Relaxed structures: InN

Hydrostatic pressure was applied to InN. The atoms and the lattice relaxed at each pressure.

InN (P63mc), relaxed in PBE+D3 (SIESTA):
{"group": "P6_3mc", "cell": {"a": 3.594, "c": 5.809}, "sites": [["In", "2b", "1/3", "2/3", 0.4995], ["N", "2b", "1/3", "2/3", 0.1205]]}

InN (P63mc), at 1.5 GPa, relaxed in PBE+D3(BJ) (VASP):
{"group": "P6_3mc", "cell": {"a": 3.544, "c": 5.727}, "sites": [["In", "2b", "1/3", "2/3", 0.4994], ["N", "2b", "1/3", "2/3", 0.1206]]}

InN (P63mc), at 1.5 GPa, relaxed in PBE+D3 (SIESTA):
{"group": "P6_3mc", "cell": {"a": 3.579, "c": 5.784}, "sites": [["In", "2b", "1/3", "2/3", 0.4995], ["N", "2b", "1/3", "2/3", 0.1205]]}

InN (P63mc), at 3 GPa, relaxed in PBE+D3(BJ) (VASP):
{"group": "P6_3mc", "cell": {"a": 3.532, "c": 5.706}, "sites": [["In", "2b", "1/3", "2/3", 0.4994], ["N", "2b", "1/3", "2/3", 0.1206]]}

InN (P63mc), at 3 GPa, relaxed in PBE+D3 (SIESTA):
{"group": "P6_3mc", "cell": {"a": 3.566, "c": 5.759}, "sites": [["In", "2b", "1/3", "2/3", 0.4996], ["N", "2b", "1/3", "2/3", 0.1204]]}

InN (P63mc), at 4.5 GPa, relaxed in PBEsol (our DFT code):
{"group": "P6_3mc", "cell": {"a": 3.502, "c": 5.652}, "sites": [["In", "2b", "1/3", "2/3", 0.4995], ["N", "2b", "1/3", "2/3", 0.1205]]}

InN (P63mc), at 4.5 GPa, relaxed in PBE+D3(BJ) (VASP):
{"group": "P6_3mc", "cell": {"a": 3.52, "c": 5.685}, "sites": [["In", "2b", "1/3", "2/3", 0.4995], ["N", "2b", "1/3", "2/3", 0.1205]]}

InN (P63mc), at 4.5 GPa, relaxed in r2SCAN (VASP):
{"group": "P6_3mc", "cell": {"a": 3.517, "c": 5.666}, "sites": [["In", "2b", "1/3", "2/3", 0.4998], ["N", "2b", "1/3", "2/3", 0.1202]]}

InN (P63mc), at 4.5 GPa, relaxed in PBE+D3 (SIESTA):
{"group": "P6_3mc", "cell": {"a": 3.553, "c": 5.735}, "sites": [["In", "2b", "1/3", "2/3", 0.4996], ["N", "2b", "1/3", "2/3", 0.1204]]}
